Relaxed structures: In2Si2O7

Hydrostatic pressure was applied to In2Si2O7. The atoms and the lattice relaxed at each pressure.

In2Si2O7 (C2/m), at 3 GPa, relaxed in PBEsol (VASP):
{"group": "C2/m", "cell": {"a": 6.602, "b": 8.587, "c": 4.703, "beta": 102.39}, "sites": [["In", "4g", 0, 0.3064, 0], ["O", "2c", 0, 0, 0.5], ["O", "4i", 0.1069, 0.5, 0.2809], ["O", "8j", 0.2372, 0.158, 0.2205], ["Si", "4i", 0.2233, 0, 0.4114]]}

In2Si2O7 (C2/m), at 12 GPa, relaxed in PBEsol (VASP):
{"group": "C2/m", "cell": {"a": 6.529, "b": 8.352, "c": 4.634, "beta": 101.48}, "sites": [["In", "4g", 0, 0.3017, 0], ["O", "2c", 0, 0, 0.5], ["O", "4i", 0.1059, 0.5, 0.2753], ["O", "8j", 0.2422, 0.1619, 0.2278], ["Si", "4i", 0.2276, 0, 0.4175]]}
